Relaxed structures: Hf2Ge

A uniaxial stress strained Hf2Ge along [110]. Positive strain is tensile. The atoms and the rest of the lattice relaxed, so that the only stress is the imposed one.

Hf2Ge (I4/mcm), -1% uniaxial strain along [110], relaxed in r2SCAN (our DFT code):
{"group": "Fmmm", "cell": {"a": 5.286, "b": 9.251, "c": 9.371}, "sites": [["Ge", "8f", 0.25, 0.25, 0.25], ["Hf", "8h", 0, 0.1559, 0.5], ["Hf", "8i", 0, 0, 0.1544]]}

Hf2Ge (I4/mcm), -1% uniaxial strain along [110], relaxed in PBEsol (our DFT code):
{"group": "Fmmm", "cell": {"a": 5.255, "b": 9.178, "c": 9.297}, "sites": [["Ge", "8f", 0.25, 0.25, 0.25], ["Hf", "8h", 0, 0.156, 0.5], ["Hf", "8i", 0, 0, 0.1546]]}

Hf2Ge (I4/mcm), -1% uniaxial strain along [110], relaxed in LDA (VASP):
{"group": "Fmmm", "cell": {"a": 5.23, "b": 9.099, "c": 9.219}, "sites": [["Ge", "8f", 0.25, 0.25, 0.25], ["Hf", "8h", 0, 0.1556, 0.5], ["Hf", "8i", 0, 0, 0.1542]]}

Hf2Ge (I4/mcm), -1% uniaxial strain along [110], relaxed in r2SCAN+SOC (our DFT code):
{"group": "Fmmm", "cell": {"a": 5.282, "b": 9.245, "c": 9.365}, "sites": [["Ge", "8f", 0.25, 0.25, 0.25], ["Hf", "8h", 0, 0.1559, 0.5], ["Hf", "8i", 0, 0, 0.1544]]}

Hf2Ge (I4/mcm), -1% uniaxial strain along [110], relaxed in OFR2 (VASP):
{"group": "Fmmm", "cell": {"a": 5.255, "b": 9.181, "c": 9.302}, "sites": [["Ge", "8f", 0.25, 0.25, 0.25], ["Hf", "8h", 0, 0.1559, 0.5], ["Hf", "8i", 0, 0, 0.1544]]}

Hf2Ge (I4/mcm), -1% uniaxial strain along [110], relaxed in HSE06 (our DFT code):
{"group": "Fmmm", "cell": {"a": 5.29, "b": 9.287, "c": 9.399}, "sites": [["Ge", "8f", 0.25, 0.25, 0.25], ["Hf", "8h", 0, 0.1558, 0.5], ["Hf", "8i", 0, 0, 0.1545]]}

Hf2Ge (I4/mcm), -1% uniaxial strain along [110], relaxed in optB88-vdW (CP2K):
{"group": "Fmmm", "cell": {"a": 5.335, "b": 9.31, "c": 9.432}, "sites": [["Ge", "8f", 0.25, 0.25, 0.25], ["Hf", "8h", 0, 0.1545, 0.5], ["Hf", "8i", 0, 0, 0.1531]]}

Hf2Ge (I4/mcm), -0.5% uniaxial strain along [110], relaxed in r2SCAN (our DFT code):
{"group": "Fmmm", "cell": {"a": 5.281, "b": 9.297, "c": 9.357}, "sites": [["Ge", "8f", 0.25, 0.25, 0.25], ["Hf", "8h", 0, 0.1555, 0.5], ["Hf", "8i", 0, 0, 0.1548]]}

Hf2Ge (I4/mcm), -0.5% uniaxial strain along [110], relaxed in PBEsol (our DFT code):
{"group": "Fmmm", "cell": {"a": 5.25, "b": 9.224, "c": 9.284}, "sites": [["Ge", "8f", 0.25, 0.25, 0.25], ["Hf", "8h", 0, 0.1556, 0.5], ["Hf", "8i", 0, 0, 0.1549]]}

Hf2Ge (I4/mcm), -0.5% uniaxial strain along [110], relaxed in LDA (VASP):
{"group": "Fmmm", "cell": {"a": 5.224, "b": 9.145, "c": 9.205}, "sites": [["Ge", "8f", 0.25, 0.25, 0.25], ["Hf", "8h", 0, 0.1552, 0.5], ["Hf", "8i", 0, 0, 0.1545]]}

Hf2Ge (I4/mcm), -0.5% uniaxial strain along [110], relaxed in r2SCAN+SOC (our DFT code):
{"group": "Fmmm", "cell": {"a": 5.277, "b": 9.291, "c": 9.351}, "sites": [["Ge", "8f", 0.25, 0.25, 0.25], ["Hf", "8h", 0, 0.1555, 0.5], ["Hf", "8i", 0, 0, 0.1548]]}

Hf2Ge (I4/mcm), -0.5% uniaxial strain along [110], relaxed in OFR2 (VASP):
{"group": "Fmmm", "cell": {"a": 5.25, "b": 9.228, "c": 9.288}, "sites": [["Ge", "8f", 0.25, 0.25, 0.25], ["Hf", "8h", 0, 0.1555, 0.5], ["Hf", "8i", 0, 0, 0.1547]]}

Hf2Ge (I4/mcm), -0.5% uniaxial strain along [110], relaxed in HSE06 (our DFT code):
{"group": "Fmmm", "cell": {"a": 5.281, "b": 9.334, "c": 9.391}, "sites": [["Ge", "8f", 0.25, 0.25, 0.25], ["Hf", "8h", 0, 0.1553, 0.5], ["Hf", "8i", 0, 0, 0.1547]]}

Hf2Ge (I4/mcm), -0.5% uniaxial strain along [110], relaxed in optB88-vdW (CP2K):
{"group": "Fmmm", "cell": {"a": 5.329, "b": 9.357, "c": 9.417}, "sites": [["Ge", "8f", 0.25, 0.25, 0.25], ["Hf", "8h", 0, 0.154, 0.5], ["Hf", "8i", 0, 0, 0.1534]]}

Hf2Ge (I4/mcm), +0.5% uniaxial strain along [110], relaxed in r2SCAN (our DFT code):
{"group": "Fmmm", "cell": {"a": 5.272, "b": 9.331, "c": 9.391}, "sites": [["Ge", "8f", 0.25, 0.25, 0.25], ["Hf", "8h", 0, 0.1554, 0], ["Hf", "8i", 0, 0, 0.3453]]}

Hf2Ge (I4/mcm), +0.5% uniaxial strain along [110], relaxed in PBEsol (our DFT code):
{"group": "Fmmm", "cell": {"a": 5.24, "b": 9.257, "c": 9.317}, "sites": [["Ge", "8f", 0.25, 0.25, 0.25], ["Hf", "8h", 0, 0.1556, 0], ["Hf", "8i", 0, 0, 0.3452]]}

Hf2Ge (I4/mcm), +0.5% uniaxial strain along [110], relaxed in LDA (VASP):
{"group": "Fmmm", "cell": {"a": 5.213, "b": 9.178, "c": 9.237}, "sites": [["Ge", "8f", 0.25, 0.25, 0.25], ["Hf", "8h", 0, 0.1552, 0], ["Hf", "8i", 0, 0, 0.3455]]}

Hf2Ge (I4/mcm), +0.5% uniaxial strain along [110], relaxed in r2SCAN+SOC (our DFT code):
{"group": "Fmmm", "cell": {"a": 5.267, "b": 9.325, "c": 9.385}, "sites": [["Ge", "8f", 0.25, 0.25, 0.25], ["Hf", "8h", 0, 0.1555, 0], ["Hf", "8i", 0, 0, 0.3453]]}

Hf2Ge (I4/mcm), +0.5% uniaxial strain along [110], relaxed in OFR2 (VASP):
{"group": "Fmmm", "cell": {"a": 5.24, "b": 9.261, "c": 9.32}, "sites": [["Ge", "8f", 0.25, 0.25, 0.25], ["Hf", "8h", 0, 0.1554, 0], ["Hf", "8i", 0, 0, 0.3453]]}

Hf2Ge (I4/mcm), +0.5% uniaxial strain along [110], relaxed in HSE06 (our DFT code):
{"group": "Fmmm", "cell": {"a": 5.265, "b": 9.373, "c": 9.428}, "sites": [["Ge", "8f", 0.25, 0.25, 0.25], ["Hf", "8h", 0, 0.1551, 0], ["Hf", "8i", 0, 0, 0.3456]]}

Hf2Ge (I4/mcm), +0.5% uniaxial strain along [110], relaxed in optB88-vdW (CP2K):
{"group": "Fmmm", "cell": {"a": 5.319, "b": 9.391, "c": 9.451}, "sites": [["Ge", "8f", 0.25, 0.25, 0.25], ["Hf", "8h", 0, 0.1539, 0], ["Hf", "8i", 0, 0, 0.3467]]}

Hf2Ge (I4/mcm), +1% uniaxial strain along [110], relaxed in r2SCAN (our DFT code):
{"group": "Fmmm", "cell": {"a": 5.267, "b": 9.318, "c": 9.437}, "sites": [["Ge", "8f", 0.25, 0.25, 0.25], ["Hf", "8h", 0, 0.1558, 0], ["Hf", "8i", 0, 0, 0.3457]]}

Hf2Ge (I4/mcm), +1% uniaxial strain along [110], relaxed in PBEsol (our DFT code):
{"group": "Fmmm", "cell": {"a": 5.235, "b": 9.244, "c": 9.363}, "sites": [["Ge", "8f", 0.25, 0.25, 0.25], ["Hf", "8h", 0, 0.1559, 0], ["Hf", "8i", 0, 0, 0.3456]]}

Hf2Ge (I4/mcm), +1% uniaxial strain along [110], relaxed in LDA (VASP):
{"group": "Fmmm", "cell": {"a": 5.208, "b": 9.165, "c": 9.283}, "sites": [["Ge", "8f", 0.25, 0.25, 0.25], ["Hf", "8h", 0, 0.1555, 0], ["Hf", "8i", 0, 0, 0.3459]]}

Hf2Ge (I4/mcm), +1% uniaxial strain along [110], relaxed in r2SCAN+SOC (our DFT code):
{"group": "Fmmm", "cell": {"a": 5.263, "b": 9.312, "c": 9.431}, "sites": [["Ge", "8f", 0.25, 0.25, 0.25], ["Hf", "8h", 0, 0.1558, 0], ["Hf", "8i", 0, 0, 0.3457]]}

Hf2Ge (I4/mcm), +1% uniaxial strain along [110], relaxed in OFR2 (VASP):
{"group": "Fmmm", "cell": {"a": 5.236, "b": 9.248, "c": 9.367}, "sites": [["Ge", "8f", 0.25, 0.25, 0.25], ["Hf", "8h", 0, 0.1558, 0], ["Hf", "8i", 0, 0, 0.3457]]}

Hf2Ge (I4/mcm), +1% uniaxial strain along [110], relaxed in HSE06 (our DFT code):
{"group": "Fmmm", "cell": {"a": 5.258, "b": 9.363, "c": 9.475}, "sites": [["Ge", "8f", 0.25, 0.25, 0.25], ["Hf", "8h", 0, 0.1553, 0], ["Hf", "8i", 0, 0, 0.346]]}

Hf2Ge (I4/mcm), +1% uniaxial strain along [110], relaxed in optB88-vdW (CP2K):
{"group": "Fmmm", "cell": {"a": 5.314, "b": 9.377, "c": 9.498}, "sites": [["Ge", "8f", 0.25, 0.25, 0.25], ["Hf", "8h", 0, 0.1544, 0], ["Hf", "8i", 0, 0, 0.347]]}

Hf2Ge (I4/mcm), +1% uniaxial strain along [110], other dimensions held, relaxed in r2SCAN (our DFT code):
{"group": "Fmmm", "cell": {"a": 5.276, "b": 9.344, "c": 9.437}, "sites": [["Ge", "8f", 0.25, 0.25, 0.25], ["Hf", "8h", 0, 0.1556, 0], ["Hf", "8i", 0, 0, 0.3455]]}

Hf2Ge (I4/mcm), +1% uniaxial strain along [110], other dimensions held, relaxed in PBEsol (our DFT code):
{"group": "Fmmm", "cell": {"a": 5.245, "b": 9.27, "c": 9.363}, "sites": [["Ge", "8f", 0.25, 0.25, 0.25], ["Hf", "8h", 0, 0.1558, 0], ["Hf", "8i", 0, 0, 0.3454]]}

Hf2Ge (I4/mcm), +1% uniaxial strain along [110], other dimensions held, relaxed in LDA (VASP):
{"group": "Fmmm", "cell": {"a": 5.218, "b": 9.191, "c": 9.283}, "sites": [["Ge", "8f", 0.25, 0.25, 0.25], ["Hf", "8h", 0, 0.1554, 0], ["Hf", "8i", 0, 0, 0.3458]]}

Hf2Ge (I4/mcm), +1% uniaxial strain along [110], other dimensions held, relaxed in r2SCAN+SOC (our DFT code):
{"group": "Fmmm", "cell": {"a": 5.272, "b": 9.338, "c": 9.431}, "sites": [["Ge", "8f", 0.25, 0.25, 0.25], ["Hf", "8h", 0, 0.1557, 0], ["Hf", "8i", 0, 0, 0.3455]]}

Hf2Ge (I4/mcm), +1% uniaxial strain along [110], other dimensions held, relaxed in OFR2 (VASP):
{"group": "Fmmm", "cell": {"a": 5.245, "b": 9.274, "c": 9.367}, "sites": [["Ge", "8f", 0.25, 0.25, 0.25], ["Hf", "8h", 0, 0.1556, 0], ["Hf", "8i", 0, 0, 0.3455]]}

Hf2Ge (I4/mcm), +1% uniaxial strain along [110], other dimensions held, relaxed in HSE06 (our DFT code):
{"group": "Fmmm", "cell": {"a": 5.273, "b": 9.381, "c": 9.475}, "sites": [["Ge", "8f", 0.25, 0.25, 0.25], ["Hf", "8h", 0, 0.1553, 0], ["Hf", "8i", 0, 0, 0.3458]]}

Hf2Ge (I4/mcm), +1% uniaxial strain along [110], other dimensions held, relaxed in optB88-vdW (CP2K):
{"group": "Fmmm", "cell": {"a": 5.324, "b": 9.404, "c": 9.498}, "sites": [["Ge", "8f", 0.25, 0.25, 0.25], ["Hf", "8h", 0, 0.1542, 0], ["Hf", "8i", 0, 0, 0.3469]]}
